Relaxed structures: Mn2Pt3Ni5

The amount of Pd in Mn2Pt3Ni5 was varied, by putting it in place of one Ni atom (site 2 of 3) in cells of 20 and 10 atoms. In each cell the atoms and the lattice relaxed.

Mn2Pt3Ni5 (P4/mmm), spin-polarized, relaxed in r2SCAN (VASP) (doubtful):
{"group": "P4/mmm", "cell": {"a": 2.72, "c": 17.338}, "sites": [["Mn", "2g", 0, 0, 0.1987], ["Ni", "1d", 0.5, 0.5, 0.5], ["Ni", "2h", 0.5, 0.5, 0.1032], ["Ni", "2h", 0.5, 0.5, 0.2942], ["Pt", "1a", 0, 0, 0], ["Pt", "2g", 0, 0, 0.3983]]}

Pd substituting for Ni (site 2 of 3) in Mn2Pt3Ni5 (P4/mmm), 10% Pd, spin-polarized, relaxed in PBEsol (our DFT code):
20
Lattice="-2.6934 2.6934 0 -2.6934 -2.6934 0 2.6934 0 17.3466" pbc="T T T"
Ni -1.347 -1.347 1.724
Ni -1.347 1.347 1.728
Mn -2.693 0 3.31
Mn 0 0 3.31
Pd -1.347 -1.347 5.045
Ni -1.347 1.347 5.08
Pt -2.693 0 7.015
Pt 0 0 7.015
Ni -1.347 -1.347 8.767
Ni -1.347 1.347 8.765
Pt -2.693 0 10.526
Pt 0 0 10.526
Ni -1.347 -1.347 12.337
Ni -1.347 1.347 12.337
Mn -2.693 0 13.913
Mn 0 0 13.913
Ni -1.347 -1.347 15.476
Ni -1.347 1.347 15.477
Pt -2.693 0 17.274
Pt 0 0 17.274

Pd substituting for Ni (site 2 of 3) in Mn2Pt3Ni5 (P4/mmm), 10% Pd, spin-polarized, relaxed in r2SCAN (VASP):
20
Lattice="-2.7222 2.7222 0 -2.7222 -2.7222 0 2.7222 0 17.6238" pbc="T T T"
Ni -1.361 -1.361 1.715
Ni -1.361 1.361 1.718
Mn -2.722 0 3.383
Mn 0 0 3.383
Pd -1.361 -1.361 5.171
Ni -1.361 1.361 5.235
Pt -2.722 0 7.158
Pt 0 0 7.158
Ni -1.361 -1.361 8.908
Ni -1.361 1.361 8.908
Pt -2.722 0 10.667
Pt 0 0 10.667
Ni -1.361 -1.361 12.467
Ni -1.361 1.361 12.465
Mn -2.722 0 14.115
Mn 0 0 14.115
Ni -1.361 -1.361 15.765
Ni -1.361 1.361 15.762
Pt -2.722 0 17.551
Pt 0 0 17.551

Pd substituting for Ni (site 2 of 3) in Mn2Pt3Ni5 (P4/mmm), 20% Pd, spin-polarized, relaxed in PBEsol (our DFT code):
10
Lattice="2.7139 0 0 0 2.7139 0 0 0 17.349" pbc="T T T"
Ni 1.357 1.357 1.659
Mn 0 0 3.23
Pd 1.357 1.357 5.056
Pt 0 0 7.11
Ni 1.357 1.357 8.833
Pt 0 0 10.574
Ni 1.357 1.357 12.371
Mn 0 0 13.915
Ni 1.357 1.357 15.446
Pt 0 0 17.226

Pd substituting for Ni (site 2 of 3) in Mn2Pt3Ni5 (P4/mmm), 20% Pd, spin-polarized, relaxed in r2SCAN (VASP):
10
Lattice="2.7462 0 0 0 2.7462 0 0 0 17.5935" pbc="T T T"
Ni 1.373 1.373 1.651
Mn 0 0 3.292
Pd 1.373 1.373 5.168
Pt 0 0 7.242
Ni 1.373 1.373 8.957
Pt 0 0 10.698
Ni 1.373 1.373 12.482
Mn 0 0 14.093
Ni 1.373 1.373 15.705
Pt 0 0 17.475
